Relaxed structures from a DFT study of interstitial H in As2Se3 (P21/c)

They can include metastable forms and reference structures, such as a clean host or a free molecule. Learned potentials proposed many of the starting structures, and made any amorphous part.

A periodic cell (As24HSe36, charge +1), relaxed in r2SCAN+rVV10:
61
Lattice="0 9.9959 0 0.1042 0 12.0943 12.9675 0 0.0064" pbc="T T T"
As 3.847 6.696 0.137
As 8.1 6.754 0.146
As 12.482 6.741 0.163
Se 0.244 8.806 1.161
Se 4.389 8.791 1.183
Se 8.748 8.825 1.162
Se 1.916 1.994 1.435
Se 6.262 1.988 1.457
Se 10.583 2.008 1.467
Se 2.332 5.867 1.883
Se 6.59 5.942 1.881
Se 10.934 5.959 1.874
As 1.912 8.075 2.74
As 6.005 8.067 2.867
As 10.292 8.072 2.854
As 0.49 2.978 3.132
As 4.856 3.015 3.164
As 9.171 3.039 3.174
Se 4.22 0.922 4.207
Se 8.586 0.931 4.195
Se 12.886 0.897 4.21
Se 4.607 7.034 4.585
Se 8.905 7.055 4.585
Se 0.299 7.23 4.599
Se 2.109 3.818 4.748
Se 6.401 3.815 4.843
Se 10.731 3.836 4.848
H 0.863 5.834 4.775
As 2.713 1.811 5.919
As 7.07 1.78 5.906
As 11.381 1.796 5.913
As 6.008 8.247 6.2
As 10.287 8.273 6.208
As 1.889 8.329 6.35
Se 2.394 6.153 7.215
Se 6.667 6.18 7.215
Se 11.017 6.223 7.222
Se 4.132 3.002 7.511
Se 8.472 3.003 7.505
Se 12.794 3.012 7.506
Se 4.454 9.045 7.928
Se 8.796 9.086 7.933
Se 0.269 9.096 7.965
As 3.965 6.887 8.919
As 8.214 6.95 8.911
As 12.59 6.953 8.909
As 2.725 1.984 9.237
As 7.083 1.973 9.226
As 11.385 1.982 9.22
Se 2.141 4.095 10.239
Se 6.486 4.078 10.24
Se 10.821 4.093 10.241
Se 2.535 7.895 10.628
Se 6.798 7.969 10.622
Se 11.196 7.959 10.644
Se 4.296 1.186 10.896
Se 8.656 1.195 10.893
Se 12.941 1.183 10.895
As 0.609 3.232 11.934
As 4.971 3.223 11.952
As 9.301 3.242 11.952

A periodic cell (As24HSe36, charge -1), relaxed in r2SCAN+rVV10:
61
Lattice="0 9.9959 0 0.1042 0 12.0943 12.9675 0 0.0064" pbc="T T T"
As 8.072 6.848 0.135
As 3.76 6.898 0.083
As 12.373 6.821 0.152
Se 0.019 8.867 1.224
Se 4.392 8.927 1.184
Se 8.72 8.878 1.225
Se 2.037 2.234 1.394
Se 6.243 2.137 1.477
Se 10.662 2.086 1.453
Se 2.28 6.002 1.779
Se 6.528 5.995 1.828
Se 10.816 5.955 1.831
H 0.352 4.454 2.563
As 1.586 8.047 2.869
As 10.272 8.047 2.897
As 5.939 8.1 2.851
As 0.439 3.01 3.144
As 4.824 3.114 3.205
As 9.326 3.073 3.239
Se 4.197 0.969 4.122
Se 8.661 0.954 4.198
Se 0.24 6.904 4.556
Se 8.884 6.994 4.604
Se 4.545 7.055 4.565
Se 0.191 0.478 4.712
Se 11.022 3.698 4.832
Se 1.97 3.839 4.835
Se 6.441 3.837 4.856
As 2.623 1.753 5.833
As 7.109 1.787 5.889
As 11.534 1.599 6
As 1.539 8.242 6.152
As 10.342 8.18 6.2
As 5.937 8.285 6.17
Se 6.592 6.24 7.235
Se 10.926 6.111 7.267
Se 2.257 6.169 7.254
Se 4.199 3.024 7.421
Se 8.511 3.002 7.492
Se 12.844 2.973 7.583
Se 4.399 9.141 7.844
Se 13 9.012 7.905
Se 8.825 9.099 7.886
As 12.505 6.896 8.939
As 3.808 7.021 8.87
As 8.175 7.008 8.894
As 2.83 2.044 9.147
As 7.074 2.047 9.224
As 11.428 1.999 9.292
Se 2.249 4.167 10.143
Se 6.548 4.172 10.234
Se 10.773 4.123 10.252
Se 11.098 8.008 10.618
Se 2.42 8.078 10.591
Se 6.796 8.069 10.609
Se 8.614 1.239 10.93
Se 4.385 1.279 10.856
Se 13.02 1.291 10.957
As 4.965 3.333 11.925
As 0.745 3.384 11.895
As 9.283 3.284 11.98

A periodic cell (As24HSe36, atomic moments summing to 0.6 μB), relaxed in r2SCAN+rVV10:
61
Lattice="0 9.9959 0 0.1042 0 12.0943 12.9675 0 0.0064" pbc="T T T"
As 8.071 6.823 0.133
As 12.389 6.801 0.136
As 3.77 6.874 0.11
Se 0.053 8.843 1.199
Se 4.407 8.916 1.181
Se 8.734 8.861 1.2
Se 1.966 2.126 1.419
Se 10.64 2.05 1.462
Se 6.27 2.104 1.467
Se 10.844 5.938 1.83
Se 2.277 5.973 1.812
Se 6.539 5.985 1.838
H 0.24 4.336 2.596
As 1.64 8.057 2.849
As 5.96 8.098 2.848
As 10.286 8.044 2.872
As 0.543 2.968 3.214
As 4.865 3.107 3.187
As 9.285 3.072 3.208
Se 4.236 0.987 4.167
Se 8.638 0.972 4.209
Se 12.882 0.598 4.465
Se 0.26 6.979 4.559
Se 8.882 7.011 4.582
Se 4.564 7.068 4.566
Se 10.974 3.749 4.81
Se 2.036 3.88 4.846
Se 6.436 3.859 4.862
As 2.708 1.806 5.881
As 7.1 1.809 5.906
As 11.426 1.687 5.988
As 10.307 8.212 6.18
As 1.618 8.252 6.163
As 5.969 8.286 6.167
Se 2.303 6.211 7.235
Se 6.601 6.238 7.234
Se 10.934 6.158 7.24
Se 4.149 3.029 7.473
Se 8.5 3.027 7.508
Se 12.83 2.968 7.559
Se 0.102 9.062 7.89
Se 4.442 9.144 7.864
Se 8.803 9.101 7.885
As 12.5 6.947 8.907
As 3.858 7.034 8.889
As 8.176 7.008 8.903
As 2.776 2.024 9.218
As 7.099 2.027 9.24
As 11.412 1.985 9.268
Se 2.186 4.149 10.199
Se 10.814 4.117 10.244
Se 6.535 4.154 10.234
Se 11.106 8.006 10.616
Se 2.45 8.063 10.603
Se 6.791 8.056 10.618
Se 8.645 1.221 10.921
Se 12.99 1.239 10.938
Se 4.356 1.265 10.893
As 0.665 3.322 11.915
As 4.991 3.322 11.936
As 9.314 3.273 11.964

A periodic cell (As24HSe36, charge +1), relaxed in r2SCAN+rVV10:
61
Lattice="0 9.9959 0 0.1042 0 12.0943 12.9675 0 0.0064" pbc="T T T"
As 12.463 6.742 0.13
As 3.829 6.78 0.125
As 8.142 6.766 0.128
Se 0.144 8.786 1.171
Se 4.461 8.828 1.187
Se 8.81 8.802 1.185
Se 1.892 2.045 1.452
Se 6.296 2.048 1.452
Se 10.634 2.016 1.47
Se 2.3 5.906 1.823
Se 6.614 5.929 1.842
Se 10.94 5.888 1.842
As 1.716 8.009 2.839
As 6.041 8.043 2.848
As 10.366 7.999 2.857
As 0.328 2.922 3.071
As 9.197 3.038 3.177
As 4.966 3.099 3.176
Se 8.614 0.912 4.17
Se 12.881 0.853 4.199
Se 4.244 0.986 4.153
Se 0.315 6.995 4.571
Se 4.642 7.028 4.57
Se 8.954 6.991 4.574
Se 2.109 3.807 4.738
Se 6.501 3.825 4.878
Se 10.754 3.79 4.879
H 1.014 4.019 5.734
As 2.813 1.717 5.934
As 7.122 1.749 5.908
As 11.343 1.708 5.914
As 1.715 8.231 6.171
As 6.047 8.239 6.175
As 10.366 8.204 6.174
Se 2.399 6.193 7.219
Se 6.688 6.196 7.238
Se 11.024 6.165 7.236
Se 12.779 2.872 7.525
Se 4.182 2.962 7.507
Se 8.517 2.966 7.523
Se 0.203 9.069 7.886
Se 4.528 9.096 7.889
Se 8.861 9.077 7.887
As 3.951 6.984 8.906
As 8.261 6.974 8.905
As 12.589 6.956 8.903
As 2.769 1.941 9.25
As 7.12 1.946 9.247
As 11.359 1.903 9.274
Se 2.177 4.079 10.192
Se 6.527 4.082 10.213
Se 10.834 4.069 10.206
Se 2.528 7.995 10.613
Se 6.86 8.003 10.62
Se 11.176 7.968 10.616
Se 4.33 1.203 10.939
Se 8.686 1.191 10.936
Se 12.967 1.174 10.918
As 0.63 3.27 11.884
As 4.998 3.279 11.928
As 9.339 3.268 11.946

A periodic cell (As24HSe36, charge +1), relaxed in r2SCAN+rVV10:
61
Lattice="0 9.9959 0 0.1042 0 12.0943 12.9675 0 0.0064" pbc="T T T"
As 8.114 6.777 0.15
As 12.436 6.794 0.143
As 3.782 6.789 0.153
Se 0.1 8.835 1.207
Se 4.455 8.823 1.214
Se 8.746 8.797 1.254
Se 10.397 1.93 1.471
Se 6.258 2.031 1.493
Se 1.996 2.056 1.496
H 11.328 3.108 1.63
Se 10.921 5.912 1.849
Se 2.262 5.943 1.865
Se 6.587 5.907 1.861
As 6.001 8.014 2.892
As 10.333 7.993 2.907
As 1.671 8.053 2.877
As 0.604 3.073 3.22
As 4.87 3.08 3.209
As 8.921 3.034 3.341
Se 8.489 0.847 4.24
Se 4.274 0.963 4.209
Se 12.922 0.963 4.213
Se 0.277 7.024 4.597
Se 4.588 7.01 4.608
Se 8.919 6.988 4.613
Se 6.5 3.813 4.875
Se 10.619 3.799 4.872
Se 2.115 3.864 4.91
As 2.77 1.794 5.934
As 11.36 1.753 5.909
As 6.999 1.725 5.968
As 6.001 8.233 6.2
As 10.341 8.21 6.208
As 1.67 8.255 6.201
Se 2.331 6.217 7.266
Se 6.659 6.194 7.261
Se 10.998 6.168 7.262
Se 8.452 2.916 7.543
Se 4.175 3.025 7.539
Se 12.741 2.97 7.529
Se 0.144 9.101 7.907
Se 4.497 9.111 7.909
Se 8.831 9.083 7.914
As 3.898 7.008 8.931
As 8.237 6.973 8.92
As 12.549 6.987 8.933
As 6.995 1.927 9.236
As 11.381 1.943 9.277
As 2.78 1.985 9.251
Se 2.206 4.116 10.241
Se 6.55 4.074 10.264
Se 10.726 4.065 10.252
Se 2.494 8.026 10.648
Se 6.824 7.99 10.639
Se 11.13 8.009 10.642
Se 8.543 1.125 10.927
Se 4.334 1.211 10.942
Se 12.985 1.234 10.949
As 9.086 3.266 11.839
As 0.725 3.283 11.966
As 4.978 3.273 11.976

A periodic cell (As24HSe36, atomic moments summing to 0.6 μB), relaxed in r2SCAN+rVV10:
61
Lattice="0 9.9959 0 0.1042 0 12.0943 12.9675 0 0.0064" pbc="T T T"
As 8.18 6.687 0.092
As 12.44 6.755 0.142
As 3.838 6.674 0.181
Se 4.442 8.806 1.147
Se 8.677 8.75 1.186
Se 0.146 8.808 1.16
H 7.146 4.394 1.363
Se 6.212 1.921 1.469
Se 1.925 2.018 1.477
Se 10.616 1.971 1.476
Se 6.725 5.762 1.806
Se 2.286 5.905 1.887
Se 10.918 5.932 1.866
As 1.714 8.051 2.84
As 10.299 8.052 2.842
As 5.873 8.547 3.02
As 4.819 2.973 3.187
As 9.207 2.998 3.188
As 0.518 3.053 3.186
Se 8.626 0.904 4.228
Se 12.919 0.939 4.211
Se 4.202 0.903 4.26
Se 8.922 7.049 4.583
Se 0.303 7.076 4.577
Se 4.615 7.163 4.558
Se 6.407 3.804 4.814
Se 2.075 3.877 4.848
Se 10.738 3.83 4.861
As 2.687 1.843 5.944
As 7.075 1.776 5.905
As 11.401 1.786 5.922
As 10.346 8.244 6.181
As 1.732 8.254 6.193
As 6.027 8.26 6.226
Se 2.354 6.187 7.23
Se 6.671 6.168 7.192
Se 11.035 6.195 7.216
Se 4.145 3.005 7.526
Se 8.471 2.981 7.516
Se 12.795 3.012 7.528
Se 0.211 9.099 7.909
Se 8.835 9.055 7.915
Se 4.513 9.067 7.96
As 3.94 6.924 8.909
As 8.239 6.92 8.876
As 12.583 6.978 8.901
As 7.082 1.929 9.233
As 2.74 1.974 9.232
As 11.414 1.954 9.236
Se 6.498 4.037 10.249
Se 10.802 4.059 10.242
Se 2.172 4.085 10.254
Se 6.829 7.897 10.612
Se 11.158 7.978 10.62
Se 2.549 7.898 10.658
Se 8.653 1.135 10.897
Se 4.299 1.155 10.889
Se 12.978 1.186 10.915
As 4.955 3.19 11.942
As 0.643 3.242 11.958
As 9.315 3.176 11.954

A periodic cell (As24HSe36, atomic moments summing to 0.6 μB), relaxed in r2SCAN+rVV10:
61
Lattice="0 9.9959 0 0.1042 0 12.0943 12.9675 0 0.0064" pbc="T T T"
As 8.125 6.733 0.138
As 3.72 6.772 0.123
As 12.461 6.787 0.159
Se 4.423 8.807 1.18
Se 8.779 8.786 1.181
Se 0.1 8.854 1.2
Se 6.272 2.027 1.448
Se 10.577 2.001 1.48
Se 1.904 2.1 1.458
Se 6.59 5.916 1.844
Se 10.954 5.913 1.87
Se 2.209 5.959 1.853
As 5.985 8.027 2.843
As 10.337 8.02 2.868
As 1.672 8.079 2.873
As 4.856 3.047 3.17
As 9.158 3.026 3.193
As 0.518 3.069 3.225
Se 4.272 0.914 4.136
Se 8.563 0.901 4.176
Se 12.908 0.926 4.19
Se 0.28 7.024 4.59
Se 4.594 7.01 4.569
Se 8.935 6.992 4.579
Se 2.112 3.825 4.872
Se 6.417 3.809 4.853
Se 10.709 3.798 4.88
As 7.05 1.748 5.897
As 11.38 1.736 5.904
As 2.774 1.752 5.877
As 1.681 8.225 6.197
As 6.035 8.196 6.159
As 10.331 8.207 6.186
Se 6.644 6.152 7.243
Se 10.989 6.157 7.237
Se 2.384 6.19 7.255
Se 4.173 2.899 7.512
Se 8.475 2.935 7.507
Se 12.809 2.911 7.509
Se 4.513 9.127 7.85
Se 0.155 9.076 7.899
Se 8.814 9.056 7.897
As 8.221 6.942 8.902
As 3.919 7.049 8.92
As 12.514 6.976 8.915
As 2.82 1.674 9.113
As 7.075 1.924 9.233
As 11.408 1.907 9.236
H 1.057 4.992 9.823
Se 10.825 4.037 10.218
Se 6.524 4.059 10.224
Se 2.172 4.299 10.522
Se 6.832 7.962 10.63
Se 11.121 7.97 10.639
Se 2.48 8.063 10.619
Se 4.302 1.2 10.907
Se 8.644 1.167 10.919
Se 13.013 1.186 10.895
As 0.506 3.249 12.017
As 9.298 3.223 11.951
As 5.016 3.275 11.956

A periodic cell (As24HSe36, charge -1), relaxed in r2SCAN+rVV10:
61
Lattice="0 9.9959 0 0.1042 0 12.0943 12.9675 0 0.0064" pbc="T T T"
As 3.649 6.546 0.043
As 8.116 6.753 0.124
As 12.601 6.716 0.183
Se 8.767 8.812 1.145
Se 4.229 8.659 1.153
Se 0.251 8.819 1.154
Se 6.269 1.983 1.427
Se 2.015 5.477 1.367
Se 1.933 1.894 1.455
Se 10.596 2.045 1.454
Se 6.576 5.925 1.829
Se 10.996 5.945 1.877
As 5.899 8.045 2.774
As 10.384 8.089 2.801
As 1.793 8.055 2.864
As 0.575 3.024 3.142
As 4.864 3.032 3.129
As 9.185 3.086 3.156
H 1.767 9.502 3.451
Se 4.336 0.934 4.192
Se 8.599 0.977 4.179
Se 12.838 0.979 4.237
Se 8.965 7.117 4.532
Se 4.568 7.059 4.564
Se 0.223 7.173 4.58
Se 2.145 3.834 4.789
Se 6.411 3.866 4.804
Se 10.728 3.915 4.825
As 2.776 1.792 5.868
As 7.069 1.829 5.88
As 11.358 1.883 5.923
As 6.035 8.253 6.137
As 1.629 8.306 6.192
As 10.367 8.295 6.175
Se 2.322 6.223 7.16
Se 6.723 6.212 7.182
Se 10.959 6.235 7.234
Se 4.167 2.974 7.49
Se 8.465 3.039 7.499
Se 12.822 3.044 7.51
Se 0.134 9.108 7.928
Se 4.533 9.086 7.864
Se 8.801 9.142 7.87
As 3.9 6.958 8.828
As 8.266 7.017 8.882
As 12.51 6.994 8.948
As 2.768 1.867 9.182
As 7.095 1.97 9.212
As 11.445 1.988 9.233
Se 2.254 3.994 10.188
Se 6.459 4.065 10.217
Se 10.847 4.104 10.242
Se 2.477 7.933 10.535
Se 6.813 7.957 10.607
Se 11.138 7.983 10.663
Se 4.341 1.105 10.864
Se 8.674 1.204 10.877
Se 12.995 1.168 10.87
As 0.752 3.239 11.946
As 4.938 3.177 11.913
As 9.312 3.259 11.929

A periodic cell (As24HSe36, charge -1), relaxed in r2SCAN+rVV10:
61
Lattice="0 9.9959 0 0.1042 0 12.0943 12.9675 0 0.0064" pbc="T T T"
As 3.847 6.924 0.101
As 8.169 6.67 0.232
Se 8.825 8.696 1.289
Se 12.784 8.724 1.28
Se 4.464 8.909 1.257
Se 1.975 2.036 1.508
Se 10.591 2.011 1.51
Se 6.301 2.113 1.51
Se 2.207 5.999 1.695
Se 6.502 5.904 1.867
Se 10.436 5.482 2.06
As 1.566 8.053 2.788
As 6.047 8.041 2.874
As 10.234 7.621 2.987
As 0.533 3.035 3.216
As 9.225 3.119 3.223
As 4.912 3.106 3.254
Se 12.946 0.899 4.22
Se 4.3 0.975 4.218
Se 8.645 0.877 4.271
Se 0.355 6.976 4.607
Se 4.618 7.062 4.596
Se 8.646 6.949 4.76
Se 2.079 3.84 4.908
Se 6.493 3.817 4.93
Se 10.83 3.769 4.897
As 7.145 1.727 5.94
As 11.397 1.694 5.946
As 2.78 1.791 5.938
As 1.761 8.247 6.15
As 6.096 8.236 6.172
As 10.149 8.235 6.166
Se 10.916 6.205 7.194
Se 6.574 6.198 7.345
Se 2.452 6.253 7.28
Se 12.812 2.942 7.543
Se 4.182 3.01 7.547
Se 8.544 2.962 7.561
Se 0.16 9.126 7.772
Se 4.583 9.204 7.857
Se 8.765 9.091 7.975
As 12.51 7.024 8.787
As 4.049 7.122 8.904
As 8.209 6.968 8.985
As 11.445 1.903 9.275
As 2.792 1.997 9.277
As 7.118 1.981 9.28
Se 10.881 4.035 10.25
Se 2.168 4.106 10.27
Se 6.544 4.123 10.256
Se 11.112 7.973 10.518
Se 2.705 8.269 10.578
Se 6.882 8.004 10.725
Se 13.022 1.14 10.952
Se 8.654 1.184 10.972
Se 4.367 1.264 10.971
H 0.815 7.076 11.14
As 0.655 3.213 11.984
As 5.01 3.332 11.985
As 9.35 3.25 11.982
As 12.579 6.719 12.065

A periodic cell (As48HSe72, charge +1), relaxed in r2SCAN+rVV10:
121
Lattice="0.1042 9.9959 12.0943 -0.1042 9.9959 -12.0943 -12.9675 9.9959 -0.0064" pbc="T T T"
Se -2.515 12.012 -10.644
Se -6.439 15.903 -10.239
As -11.35 18.021 -9.259
As -3.918 13.026 -8.92
Se -4.489 10.908 -7.917
Se -0.173 10.886 -7.911
Se -12.765 17.017 -7.535
Se -8.433 17.018 -7.532
Se -6.672 13.796 -7.245
Se -2.344 13.805 -7.246
As -6.005 11.75 -6.197
As -1.687 11.758 -6.197
As -10.341 21.765 -6.187
As -2.72 8.249 -5.92
As -11.366 18.241 -5.936
As -7.042 18.248 -5.933
Se -2.068 6.198 -4.873
Se -10.711 16.182 -4.905
Se -6.377 16.191 -4.894
Se -2.049 16.214 -4.886
Se -8.939 12.971 -4.595
Se -4.612 12.98 -4.597
Se -0.29 12.989 -4.6
Se -8.95 22.993 -4.594
Se -4.243 9.09 -4.202
Se -12.869 19.083 -4.206
Se -8.553 19.081 -4.208
Se -4.245 19.093 -4.186
As -4.816 6.967 -3.209
As -0.482 6.964 -3.209
As -9.125 16.943 -3.246
As -4.824 16.958 -3.207
As -0.485 16.96 -3.192
As -10.348 11.966 -2.867
As -6.011 11.961 -2.872
As -1.698 11.975 -2.872
As -10.36 21.969 -2.868
As -6.032 21.971 -2.868
Se -2.289 4.099 -1.869
Se -10.934 14.088 -1.88
Se -6.602 14.079 -1.876
Se -2.272 14.095 -1.87
Se -10.933 24.088 -1.867
Se -6.232 7.976 -1.485
Se -1.875 7.974 -1.465
Se -10.529 17.943 -1.505
Se -6.232 17.967 -1.478
Se -1.897 17.965 -1.479
Se -0.152 1.191 -1.198
Se -8.777 11.183 -1.199
Se -4.433 11.192 -1.204
Se -0.129 11.19 -1.202
Se -8.782 21.187 -1.206
Se -4.464 21.19 -1.196
As -3.801 3.248 -0.151
As -12.454 13.236 -0.171
As -8.106 13.226 -0.153
As -3.788 13.242 -0.152
As -12.45 23.233 -0.152
As -8.125 23.234 -0.152
As -4.842 6.744 0.119
As -0.471 6.758 0.127
As -9.122 16.713 0.074
As -4.83 16.746 0.125
As -0.507 16.737 0.134
As -9.143 26.722 0.149
Se -12.718 18.815 1.144
Se -8.493 8.797 1.165
Se -4.181 8.806 1.151
Se -8.559 18.782 1.17
Se -4.18 18.799 1.165
Se -12.812 28.788 1.157
Se -11.056 11.995 1.422
Se -6.712 11.996 1.449
Se -11.046 22.007 1.45
Se -6.73 22.002 1.447
Se -2.399 12.013 1.453
Se -10.631 15.876 1.829
Se -6.357 15.905 1.841
Se -2.029 15.902 1.849
Se -1.988 5.937 1.851
Se -10.669 25.885 1.856
As -11.039 18.081 2.702
As -6.922 8.035 2.84
As -2.633 8.051 2.831
As -6.928 18.024 2.834
As -2.602 18.029 2.838
As -12.477 12.981 3.133
As -8.119 13.018 3.164
As -3.806 13.028 3.178
As -12.461 23.002 3.175
As -8.134 23.015 3.174
Se -8.737 10.912 4.18
Se -4.395 10.909 4.175
Se -0.091 10.89 4.188
Se -8.715 20.896 4.179
Se -4.019 7.031 4.564
Se -8.331 17.013 4.564
Se -4.013 17.026 4.567
Se -12.656 17.21 4.575
Se -10.863 13.791 4.764
Se -6.561 13.801 4.843
Se -2.236 13.806 4.85
H -12.104 15.831 4.766
Se -10.893 23.793 4.844
As -5.906 11.755 5.897
As -1.596 11.76 5.908
As -10.233 21.753 5.896
As -2.654 8.267 6.183
As -6.938 18.24 6.172
As -11.104 18.33 6.325
Se -10.583 16.174 7.223
Se -6.292 16.189 7.214
Se -4.518 12.986 7.501
Se -0.197 12.979 7.507
Se -12.715 19.103 7.947
Se -8.502 19.065 7.887
As -9.005 16.931 8.919
As -1.616 11.973 9.227
Se -6.507 14.094 10.226
Se -10.426 17.945 10.623

A periodic cell (As48HSe72, charge -1), relaxed in r2SCAN+rVV10:
121
Lattice="0.1042 9.9959 12.0943 -0.1042 9.9959 -12.0943 -12.9675 9.9959 -0.0064" pbc="T T T"
Se -2.38 12.016 -10.659
Se -6.485 15.902 -10.245
As -11.428 17.928 -9.205
As -3.718 12.999 -8.866
Se -4.376 10.88 -7.902
Se -12.794 16.806 -7.513
Se -8.471 16.978 -7.506
Se -12.87 20.435 -7.432
Se -2.058 13.641 -7.244
Se -6.567 13.775 -7.235
As -5.901 11.724 -6.195
As -10.483 21.719 -6.23
As -1.503 11.532 -6.104
As -2.675 8.146 -5.886
As -11.493 18.191 -5.941
As -7.083 18.239 -5.925
Se -6.423 16.192 -4.866
Se -2.07 16.157 -4.895
Se -2.096 6.082 -4.809
Se -10.76 16.133 -4.832
Se -8.829 12.926 -4.626
Se -4.527 12.968 -4.593
Se -8.964 23.006 -4.605
Se -0.214 12.942 -4.513
Se -4.209 9.04 -4.196
Se -12.971 18.964 -4.17
Se -8.618 19.087 -4.24
Se -4.236 19.065 -4.206
As -4.843 6.945 -3.186
As -0.509 16.94 -3.215
As -9.189 16.971 -3.219
As -4.834 16.952 -3.208
As -0.504 6.848 -3.145
As -10.248 11.936 -2.899
As -5.961 11.981 -2.873
As -10.309 21.985 -2.882
As -1.647 11.962 -2.818
As -6.003 21.965 -2.846
Se -10.827 14.071 -1.952
Se -2.269 4.047 -1.876
Se -6.545 14.089 -1.858
Se -2.243 14.076 -1.815
Se -10.903 24.074 -1.821
Se -6.249 7.978 -1.472
Se -10.564 17.997 -1.475
Se -6.201 17.987 -1.472
Se -1.904 17.967 -1.486
Se -1.914 7.925 -1.448
Se -0.041 1.201 -1.196
Se -8.685 11.176 -1.214
Se -4.42 11.18 -1.184
Se -8.722 21.194 -1.208
Se -4.429 21.16 -1.175
Se -0.099 11.165 -1.136
As -8.105 13.24 -0.155
As -12.342 13.279 -0.21
As -3.748 3.215 -0.128
As -3.777 13.221 -0.117
As -12.404 23.21 -0.105
As -8.074 23.228 -0.134
As -4.858 6.754 0.137
As -0.51 16.745 0.12
As -9.099 16.819 0.093
As -4.807 16.752 0.125
As -9.182 26.737 0.125
As -0.529 6.727 0.165
Se -8.579 8.792 1.202
Se -4.229 8.81 1.189
Se -12.843 18.782 1.185
Se -4.139 18.781 1.21
Se -8.421 18.856 1.167
Se -12.858 28.775 1.217
Se -10.955 12.136 1.395
Se -6.74 12.016 1.478
Se -2.393 11.976 1.484
Se -10.988 21.979 1.48
Se -6.647 22.023 1.46
Se -10.58 15.947 1.802
Se -6.336 15.901 1.831
Se -2.03 15.851 1.82
Se -10.698 25.848 1.826
Se -2.086 5.915 1.864
H -12.533 14.447 2.566
As -11.226 18.041 2.824
As -6.895 18.016 2.847
As -6.99 8.013 2.857
As -2.66 8.028 2.858
As -2.577 17.951 2.88
As -12.518 13.002 3.136
As -8.163 13.016 3.206
As -3.799 12.988 3.205
As -12.392 22.984 3.207
As -8.044 23.011 3.195
Se -8.77 10.897 4.183
Se -4.409 10.88 4.207
Se -0.03 10.87 4.199
Se -8.628 20.879 4.163
Se -4.042 6.986 4.584
Se -3.998 16.943 4.596
Se -12.627 17.027 4.55
Se -8.328 17.005 4.558
Se -10.968 13.798 4.815
Se -6.561 13.785 4.862
Se -2.214 13.758 4.866
Se -10.827 23.753 4.884
As -5.927 11.741 5.924
As -1.556 11.707 5.91
As -10.136 21.694 5.894
As -2.631 8.216 6.165
As -11.245 18.229 6.17
As -6.931 18.211 6.177
Se -10.605 16.163 7.203
Se -6.308 16.157 7.234
Se -0.151 12.923 7.504
Se -4.494 12.953 7.507
Se -12.782 19.058 7.879
Se -8.448 19.055 7.898
As -9.054 16.936 8.892
As -1.543 11.92 9.243
Se -6.443 14.09 10.256
Se -10.464 17.966 10.609

A periodic cell (As48HSe72, atomic moments summing to 0.6 μB), relaxed in r2SCAN+rVV10:
121
Lattice="0.1042 9.9959 12.0943 -0.1042 9.9959 -12.0943 -12.9675 9.9959 -0.0064" pbc="T T T"
Se -2.421 11.991 -10.64
Se -6.483 15.892 -10.246
As -11.402 17.966 -9.233
As -3.787 13 -8.887
Se -4.422 10.895 -7.89
Se -0.23 10.534 -7.638
Se -12.784 16.902 -7.517
Se -8.469 16.988 -7.517
Se -2.116 13.695 -7.276
Se -6.615 13.789 -7.239
As -5.96 11.742 -6.189
As -10.385 21.736 -6.193
As -1.661 11.634 -6.097
As -2.732 8.181 -5.904
As -11.424 18.198 -5.929
As -7.073 18.226 -5.925
Se -10.74 16.157 -4.86
Se -6.429 16.178 -4.866
Se -2.092 16.151 -4.877
Se -2.105 6.128 -4.841
Se -8.894 12.954 -4.6
Se -4.583 12.98 -4.581
Se -8.962 22.965 -4.6
Se -0.254 12.929 -4.536
Se -4.248 9.053 -4.195
Se -12.927 19.022 -4.191
Se -8.597 19.082 -4.222
Se -4.251 19.061 -4.204
As -4.86 6.948 -3.19
As -0.524 6.91 -3.181
As -0.531 16.936 -3.199
As -9.175 16.97 -3.206
As -4.849 16.95 -3.2
As -10.306 11.955 -2.875
As -5.992 11.967 -2.86
As -10.335 21.947 -2.852
As -1.67 11.948 -2.816
As -5.991 21.947 -2.845
Se -2.268 4.061 -1.87
Se -10.897 14.081 -1.899
Se -6.58 14.081 -1.856
Se -2.26 14.068 -1.825
Se -10.917 24.061 -1.846
Se -1.926 7.948 -1.465
Se -6.259 7.972 -1.468
Se -10.573 17.986 -1.477
Se -6.234 17.98 -1.47
Se -1.927 17.962 -1.472
Se -0.091 1.181 -1.195
Se -8.746 11.184 -1.189
Se -4.438 11.176 -1.18
Se -8.742 21.175 -1.196
Se -4.418 21.158 -1.176
Se -0.106 11.163 -1.147
As -12.422 13.251 -0.186
As -3.753 3.217 -0.131
As -8.107 13.241 -0.142
As -3.787 13.222 -0.12
As -12.418 23.214 -0.117
As -8.094 23.222 -0.137
As -4.864 6.74 0.13
As -0.529 6.736 0.137
As -4.845 16.743 0.131
As -0.535 16.73 0.129
As -9.144 16.782 0.11
As -9.181 26.732 0.125
Se -8.549 8.79 1.186
Se -4.21 8.79 1.182
Se -12.857 18.78 1.185
Se -8.494 18.823 1.181
Se -4.187 18.781 1.199
Se -12.861 28.77 1.195
Se -11.017 12.045 1.408
Se -6.725 12.003 1.468
Se -2.395 11.982 1.476
Se -11.011 21.984 1.473
Se -6.684 22.005 1.461
Se -2.07 5.89 1.843
Se -10.643 15.913 1.822
Se -6.366 15.895 1.845
Se -2.05 15.86 1.838
Se -10.69 25.865 1.839
H -12.723 14.292 2.579
As -6.97 8.01 2.85
As -11.263 18.014 2.838
As -2.65 8.002 2.857
As -6.941 18.01 2.852
As -2.62 17.97 2.864
As -12.422 12.9 3.212
As -8.122 13.019 3.195
As -3.797 12.995 3.199
As -12.422 22.992 3.195
As -8.086 23.008 3.191
Se -8.751 10.907 4.185
Se -4.396 10.881 4.198
Se -0.049 10.878 4.194
Se -8.672 20.886 4.182
Se -4.046 6.976 4.579
Se -12.666 16.996 4.563
Se -8.357 16.995 4.571
Se -4.036 16.963 4.586
Se -10.929 13.81 4.844
Se -6.55 13.783 4.87
Se -2.221 13.772 4.865
Se -10.856 23.771 4.868
As -5.904 11.73 5.92
As -1.569 11.719 5.909
As -10.189 21.717 5.902
As -2.641 8.206 6.17
As -11.278 18.216 6.175
As -6.961 18.216 6.178
Se -10.634 16.162 7.224
Se -6.325 16.164 7.232
Se -0.168 12.945 7.505
Se -4.494 12.957 7.511
Se -12.805 19.053 7.888
Se -8.479 19.063 7.897
As -9.067 16.947 8.898
As -1.569 11.935 9.231
Se -6.467 14.071 10.243
Se -10.475 17.963 10.619
